Relaxed structures: MnSeO4

One point defect at a time was put into MnSeO4: Mn vacancy; Mn-on-Se antisite; Li interstitial. The perfect cell has 36 atoms. Its lattice was held, and the atoms relaxed.

MnSeO4 (Cmcm), spin-polarized, not the ground state, relaxed in PBEsol:
{"group": "Cmcm", "cell": {"a": 5.56, "b": 8.35, "c": 6.73}, "sites": [["Mn", "4a", 0, 0, 0], ["O", "8f", 0, 0.2429, 0.5455], ["O", "8g", 0.2472, 0.4693, 0.75], ["Se", "4c", 0, 0.3511, 0.75]]}

A neutral Mn vacancy in MnSeO4 (Cmcm), 36-atom cell, spin-polarized, not the ground state, relaxed in PBEsol:
{"group": "P-1", "cell": {"a": 8.35, "b": 8.394, "c": 8.729, "alpha": 114.03, "beta": 90.0, "gamma": 119.83}, "sites": [["Mn", "1f", 0.5, 0, 0.5], ["Mn", "2i", 0.1648, 0.3227, 0.8409], ["Mn", "2i", 0.3392, 0.6751, 0.6787], ["O", "2i", 0.0255, 0.0024, 0.2895], ["O", "2i", 0.0555, 0.6566, 0.1869], ["O", "2i", 0.0759, 0.6225, 0.6848], ["O", "2i", 0.1595, 0.3787, 0.0911], ["O", "2i", 0.2201, 0.344, 0.6025], ["O", "2i", 0.2656, 0.0121, 0.9932], ["O", "2i", 0.2926, 0.0396, 0.5006], ["O", "2i", 0.2973, 0.6846, 0.4227], ["O", "2i", 0.3659, 0.6648, 0.9189], ["O", "2i", 0.3775, 0.2917, 0.8583], ["O", "2i", 0.41, 0.2974, 0.3537], ["O", "2i", 0.4694, 0.0028, 0.7511], ["Se", "2i", 0.1017, 0.5172, 0.2489], ["Se", "2i", 0.2369, 0.1669, 0.429], ["Se", "2i", 0.4247, 0.1542, 0.9238]]}

A neutral Mn-on-Se antisite in MnSeO4 (Cmcm), 36-atom cell, spin-polarized, not the ground state, relaxed in PBEsol:
{"group": "C2", "cell": {"a": 14.563, "b": 8.35, "c": 8.729, "beta": 117.99}, "sites": [["Mn", "2a", 0, 0.3969, 0], ["Mn", "4c", 0.0813, 0.252, 0.4044], ["Mn", "4c", 0.0843, 0.7435, 0.9151], ["Mn", "4c", 0.2413, 0.2519, 0.2442], ["O", "4c", 0.066, 0.4907, 0.4277], ["O", "4c", 0.067, 0.5124, 0.934], ["O", "4c", 0.0833, 0.7854, 0.1661], ["O", "4c", 0.0848, 0.2152, 0.6636], ["O", "4c", 0.0852, 0.717, 0.6638], ["O", "4c", 0.0881, 0.2843, 0.1779], ["O", "4c", 0.0988, 0.9868, 0.897], ["O", "4c", 0.099, 0.0112, 0.4019], ["O", "4c", 0.2349, 0.0114, 0.2647], ["O", "4c", 0.237, 0.9903, 0.7652], ["O", "4c", 0.2473, 0.2172, 0.9954], ["O", "4c", 0.2477, 0.7826, 0.4937], ["Se", "2b", 0, 0.5999, 0.5], ["Se", "4c", 0.166, 0.902, 0.3312], ["Se", "4c", 0.1666, 0.0977, 0.83]]}
